Relaxed structures: PbCd2ZnSe4

Biaxial strain was applied to PbCd2ZnSe4 in the (001) plane. Positive strain is tensile. Indices refer to the conventional cell of the ordered crystal (Pm). The atoms and the rest of the lattice relaxed, so that the only stress is the imposed one.

PbCd2ZnSe4 (Pm), relaxed in PBEsol (our DFT code):
{"group": "Pm", "cell": {"a": 7.24, "b": 4.217, "c": 7.311, "beta": 98.05}, "sites": [["Cd", "1b", 0.3483, 0.5, 0.5013], ["Cd", "1b", 0.6317, 0.5, 0.0223], ["Pb", "1a", 0.9095, 0, 0.537], ["Se", "1a", 0.2172, 0, 0.312], ["Se", "1a", 0.7979, 0, 0.9116], ["Se", "1b", 0.2757, 0.5, 0.853], ["Se", "1b", 0.6785, 0.5, 0.3875], ["Zn", "1a", 0.1412, 0, 0.9787]]}

PbCd2ZnSe4 (Pm), relaxed in r2SCAN (our DFT code):
{"group": "Pm", "cell": {"a": 7.351, "b": 4.247, "c": 7.362, "beta": 97.37}, "sites": [["Cd", "1b", 0.3475, 0.5, 0.4995], ["Cd", "1b", 0.6317, 0.5, 0.019], ["Pb", "1a", 0.9021, 0, 0.5342], ["Se", "1a", 0.2155, 0, 0.3134], ["Se", "1a", 0.8042, 0, 0.9156], ["Se", "1b", 0.2785, 0.5, 0.8542], ["Se", "1b", 0.6764, 0.5, 0.3856], ["Zn", "1a", 0.1442, 0, 0.982]]}

PbCd2ZnSe4 (Pm), relaxed in BEEF-vdW (VASP):
{"group": "Pm", "cell": {"a": 7.485, "b": 4.337, "c": 7.597, "beta": 95.79}, "sites": [["Cd", "1b", 0.0125, 0.5, 0.6401], ["Cd", "1b", 0.4989, 0.5, 0.3404], ["Pb", "1a", 0.5246, 0, 0.8822], ["Se", "1a", 0.321, 0, 0.2054], ["Se", "1a", 0.9183, 0, 0.8203], ["Se", "1b", 0.3792, 0.5, 0.6644], ["Se", "1b", 0.8614, 0.5, 0.2918], ["Zn", "1a", 0.9874, 0, 0.1554]]}

PbCd2ZnSe4 (Pm), -2.4% biaxial strain in the (001) plane, relaxed in HSE06 (our DFT code):
{"group": "Pm", "cell": {"a": 7.262, "b": 4.161, "c": 7.495, "beta": 97.59}, "sites": [["Cd", "1b", 0.3475, 0.5, 0.5002], ["Cd", "1b", 0.634, 0.5, 0.0245], ["Pb", "1a", 0.9049, 0, 0.5378], ["Se", "1a", 0.2076, 0, 0.3122], ["Se", "1a", 0.8023, 0, 0.9115], ["Se", "1b", 0.2817, 0.5, 0.8513], ["Se", "1b", 0.677, 0.5, 0.3842], ["Zn", "1a", 0.145, 0, 0.9818]]}

PbCd2ZnSe4 (Pm), -2.4% biaxial strain in the (001) plane, relaxed in PBEsol (our DFT code):
{"group": "Pm", "cell": {"a": 7.067, "b": 4.116, "c": 7.445, "beta": 98.62}, "sites": [["Cd", "1b", 0.3512, 0.5, 0.5047], ["Cd", "1b", 0.6317, 0.5, 0.0318], ["Pb", "1a", 0.922, 0, 0.5432], ["Se", "1a", 0.2135, 0, 0.3065], ["Se", "1a", 0.7883, 0, 0.9027], ["Se", "1b", 0.2735, 0.5, 0.8492], ["Se", "1b", 0.6838, 0.5, 0.388], ["Zn", "1a", 0.136, 0, 0.9773]]}

PbCd2ZnSe4 (Pm), -2.4% biaxial strain in the (001) plane, relaxed in r2SCAN (our DFT code):
{"group": "Pm", "cell": {"a": 7.174, "b": 4.145, "c": 7.498, "beta": 97.9}, "sites": [["Cd", "1b", 0.3509, 0.5, 0.5028], ["Cd", "1b", 0.63, 0.5, 0.0281], ["Pb", "1a", 0.9147, 0, 0.5406], ["Se", "1a", 0.2126, 0, 0.3078], ["Se", "1a", 0.7951, 0, 0.9077], ["Se", "1b", 0.2754, 0.5, 0.85], ["Se", "1b", 0.6825, 0.5, 0.386], ["Zn", "1a", 0.1389, 0, 0.9805]]}

PbCd2ZnSe4 (Pm), -1.2% biaxial strain in the (001) plane, relaxed in HSE06 (our DFT code):
{"group": "Pm", "cell": {"a": 7.351, "b": 4.213, "c": 7.43, "beta": 97.13}, "sites": [["Cd", "1b", 0.3451, 0.5, 0.4987], ["Cd", "1b", 0.6354, 0.5, 0.0199], ["Pb", "1a", 0.8974, 0, 0.5339], ["Se", "1a", 0.2087, 0, 0.3152], ["Se", "1a", 0.8076, 0, 0.9154], ["Se", "1b", 0.2844, 0.5, 0.854], ["Se", "1b", 0.6732, 0.5, 0.3835], ["Zn", "1a", 0.1482, 0, 0.9829]]}

PbCd2ZnSe4 (Pm), -1.2% biaxial strain in the (001) plane, relaxed in PBEsol (our DFT code):
{"group": "Pm", "cell": {"a": 7.154, "b": 4.166, "c": 7.379, "beta": 98.37}, "sites": [["Cd", "1b", 0.3499, 0.5, 0.5029], ["Cd", "1b", 0.6314, 0.5, 0.0271], ["Pb", "1a", 0.9161, 0, 0.5404], ["Se", "1a", 0.2155, 0, 0.3091], ["Se", "1a", 0.793, 0, 0.9072], ["Se", "1b", 0.2743, 0.5, 0.8509], ["Se", "1b", 0.6814, 0.5, 0.3879], ["Zn", "1a", 0.1384, 0, 0.9779]]}

PbCd2ZnSe4 (Pm), -1.2% biaxial strain in the (001) plane, relaxed in r2SCAN (our DFT code):
{"group": "Pm", "cell": {"a": 7.263, "b": 4.195, "c": 7.432, "beta": 97.68}, "sites": [["Cd", "1b", 0.3493, 0.5, 0.5011], ["Cd", "1b", 0.6307, 0.5, 0.0236], ["Pb", "1a", 0.9087, 0, 0.5377], ["Se", "1a", 0.2141, 0, 0.3105], ["Se", "1a", 0.7995, 0, 0.9117], ["Se", "1b", 0.2767, 0.5, 0.8519], ["Se", "1b", 0.6797, 0.5, 0.3859], ["Zn", "1a", 0.1414, 0, 0.9811]]}

PbCd2ZnSe4 (Pm), +1.2% biaxial strain in the (001) plane, relaxed in HSE06 (our DFT code):
{"group": "Pm", "cell": {"a": 7.286, "b": 4.315, "c": 7.533, "beta": 95.71}, "sites": [["Cd", "1b", 0.0106, 0.5, 0.6399], ["Cd", "1b", 0.4968, 0.5, 0.3396], ["Pb", "1a", 0.5228, 0, 0.8795], ["Se", "1a", 0.323, 0, 0.2097], ["Se", "1a", 0.9216, 0, 0.8196], ["Se", "1b", 0.3809, 0.5, 0.6633], ["Se", "1b", 0.8614, 0.5, 0.2925], ["Zn", "1a", 0.9863, 0, 0.1559]]}

PbCd2ZnSe4 (Pm), +1.2% biaxial strain in the (001) plane, relaxed in PBEsol (our DFT code):
{"group": "Pm", "cell": {"a": 7.238, "b": 4.267, "c": 7.328, "beta": 97.5}, "sites": [["Cd", "1b", 0.0174, 0.5, 0.6324], ["Cd", "1b", 0.4996, 0.5, 0.3461], ["Pb", "1a", 0.5325, 0, 0.9016], ["Se", "1a", 0.3152, 0, 0.2188], ["Se", "1a", 0.9164, 0, 0.8036], ["Se", "1b", 0.3868, 0.5, 0.6748], ["Se", "1b", 0.8558, 0.5, 0.2782], ["Zn", "1a", 0.9797, 0, 0.1444]]}

PbCd2ZnSe4 (Pm), +1.2% biaxial strain in the (001) plane, relaxed in r2SCAN (our DFT code):
{"group": "Pm", "cell": {"a": 7.289, "b": 4.297, "c": 7.44, "beta": 96.91}, "sites": [["Cd", "1b", 0.0148, 0.5, 0.6335], ["Cd", "1b", 0.4981, 0.5, 0.3449], ["Pb", "1a", 0.5296, 0, 0.8947], ["Se", "1a", 0.3165, 0, 0.2168], ["Se", "1a", 0.919, 0, 0.8092], ["Se", "1b", 0.3853, 0.5, 0.6723], ["Se", "1b", 0.8573, 0.5, 0.2814], ["Zn", "1a", 0.9829, 0, 0.1471]]}

PbCd2ZnSe4 (Pm), +2.4% biaxial strain in the (001) plane, relaxed in HSE06 (our DFT code):
{"group": "Pm", "cell": {"a": 7.205, "b": 4.366, "c": 7.627, "beta": 94.45}, "sites": [["Cd", "1b", 0.0058, 0.5, 0.6447], ["Cd", "1b", 0.4972, 0.5, 0.3348], ["Pb", "1a", 0.5141, 0, 0.8681], ["Se", "1a", 0.3286, 0, 0.2083], ["Se", "1a", 0.9232, 0, 0.8279], ["Se", "1b", 0.3785, 0.5, 0.6559], ["Se", "1b", 0.8672, 0.5, 0.2992], ["Zn", "1a", 0.9888, 0, 0.1611]]}

PbCd2ZnSe4 (Pm), +2.4% biaxial strain in the (001) plane, relaxed in PBEsol (our DFT code):
{"group": "Pm", "cell": {"a": 7.161, "b": 4.318, "c": 7.415, "beta": 96.72}, "sites": [["Cd", "1b", 0.0124, 0.5, 0.6341], ["Cd", "1b", 0.4983, 0.5, 0.3432], ["Pb", "1a", 0.5266, 0, 0.8925], ["Se", "1a", 0.3189, 0, 0.2199], ["Se", "1a", 0.9207, 0, 0.8099], ["Se", "1b", 0.3857, 0.5, 0.6702], ["Se", "1b", 0.8597, 0.5, 0.282], ["Zn", "1a", 0.9812, 0, 0.1482]]}

PbCd2ZnSe4 (Pm), +2.4% biaxial strain in the (001) plane, relaxed in r2SCAN (our DFT code):
{"group": "Pm", "cell": {"a": 7.212, "b": 4.348, "c": 7.529, "beta": 96.32}, "sites": [["Cd", "1b", 0.0103, 0.5, 0.6357], ["Cd", "1b", 0.4969, 0.5, 0.3422], ["Pb", "1a", 0.5241, 0, 0.8866], ["Se", "1a", 0.3204, 0, 0.2173], ["Se", "1a", 0.9221, 0, 0.8148], ["Se", "1b", 0.3847, 0.5, 0.6676], ["Se", "1b", 0.8608, 0.5, 0.2851], ["Zn", "1a", 0.9842, 0, 0.1507]]}

PbCd2ZnSe4 (Pm), +2.4% biaxial strain in the (001) plane, relaxed in BEEF-vdW (VASP):
{"group": "Pm", "cell": {"a": 7.316, "b": 4.443, "c": 7.789, "beta": 93.79}, "sites": [["Cd", "1b", 0.0031, 0.5, 0.6475], ["Cd", "1b", 0.4988, 0.5, 0.3335], ["Pb", "1a", 0.5106, 0, 0.863], ["Se", "1a", 0.3315, 0, 0.2038], ["Se", "1a", 0.9211, 0, 0.8338], ["Se", "1b", 0.3759, 0.5, 0.6528], ["Se", "1b", 0.8706, 0.5, 0.3021], ["Zn", "1a", 0.9919, 0, 0.1634]]}

PbCd2ZnSe4 (Pm), +2.4% biaxial strain in the (001) plane, other dimensions held, relaxed in HSE06 (our DFT code):
{"group": "Pm", "cell": {"a": 7.364, "b": 4.366, "c": 7.621, "beta": 96.69}, "sites": [["Cd", "1b", 0.0088, 0.5, 0.6457], ["Cd", "1b", 0.4962, 0.5, 0.338], ["Pb", "1a", 0.5209, 0, 0.8736], ["Se", "1a", 0.3269, 0, 0.2047], ["Se", "1a", 0.92, 0, 0.823], ["Se", "1b", 0.3783, 0.5, 0.6589], ["Se", "1b", 0.863, 0.5, 0.2958], ["Zn", "1a", 0.9894, 0, 0.1603]]}

PbCd2ZnSe4 (Pm), +2.4% biaxial strain in the (001) plane, other dimensions held, relaxed in PBEsol (our DFT code):
{"group": "Pm", "cell": {"a": 7.313, "b": 4.318, "c": 7.414, "beta": 98.21}, "sites": [["Cd", "1b", 0.0142, 0.5, 0.6402], ["Cd", "1b", 0.4983, 0.5, 0.3426], ["Pb", "1a", 0.5298, 0, 0.8918], ["Se", "1a", 0.3201, 0, 0.2106], ["Se", "1a", 0.9172, 0, 0.8108], ["Se", "1b", 0.3828, 0.5, 0.6679], ["Se", "1b", 0.858, 0.5, 0.2839], ["Zn", "1a", 0.9832, 0, 0.1521]]}

PbCd2ZnSe4 (Pm), +2.4% biaxial strain in the (001) plane, other dimensions held, relaxed in r2SCAN (our DFT code):
{"group": "Pm", "cell": {"a": 7.365, "b": 4.348, "c": 7.528, "beta": 97.55}, "sites": [["Cd", "1b", 0.0122, 0.5, 0.6405], ["Cd", "1b", 0.4972, 0.5, 0.3419], ["Pb", "1a", 0.5268, 0, 0.8863], ["Se", "1a", 0.3211, 0, 0.2101], ["Se", "1a", 0.9188, 0, 0.8151], ["Se", "1b", 0.3818, 0.5, 0.6662], ["Se", "1b", 0.8595, 0.5, 0.2865], ["Zn", "1a", 0.9862, 0, 0.1533]]}
